Relaxed structures: ScN

In ScN, one N atom in 16 was replaced by C or O. All runs used one cell of 32 atoms, in which the atoms and the lattice relaxed.

C substituting for N in ScN (Fm-3m), 1 in 16, spin-polarized, relaxed in PBE (Quantum ESPRESSO):
{"group": "Im-3m", "cell": {"a": 9.042}, "sites": [["C", "2a", 0, 0, 0], ["N", "6b", 0, 0, 0.5], ["N", "24h", 0, 0.251, 0.251], ["Sc", "8c", 0.25, 0.25, 0.25], ["Sc", "12d", 0, 0.25, 0.5], ["Sc", "12e", 0, 0, 0.2518]]}

C substituting for N in ScN (Fm-3m), 1 in 16, spin-polarized, relaxed in r2SCAN (VASP):
{"group": "Im-3m", "cell": {"a": 9.042}, "sites": [["C", "2a", 0, 0, 0], ["N", "6b", 0, 0, 0.5], ["N", "24h", 0, 0.251, 0.251], ["Sc", "8c", 0.25, 0.25, 0.25], ["Sc", "12d", 0, 0.25, 0.5], ["Sc", "12e", 0, 0, 0.2519]]}

O substituting for N in ScN (Fm-3m), 1 in 16, relaxed in PBE (Quantum ESPRESSO):
{"group": "Im-3m", "cell": {"a": 9.011}, "sites": [["N", "6b", 0, 0, 0.5], ["N", "24h", 0, 0.249, 0.249], ["O", "2a", 0, 0, 0], ["Sc", "8c", 0.25, 0.25, 0.25], ["Sc", "12d", 0, 0.25, 0.5], ["Sc", "12e", 0, 0, 0.2542]]}

O substituting for N in ScN (Fm-3m), 1 in 16, relaxed in r2SCAN (VASP):
{"group": "Im-3m", "cell": {"a": 9.008}, "sites": [["N", "6b", 0, 0, 0.5], ["N", "24h", 0, 0.2489, 0.2489], ["O", "2a", 0, 0, 0], ["Sc", "8c", 0.25, 0.25, 0.25], ["Sc", "12d", 0, 0.25, 0.5], ["Sc", "12e", 0, 0, 0.2541]]}
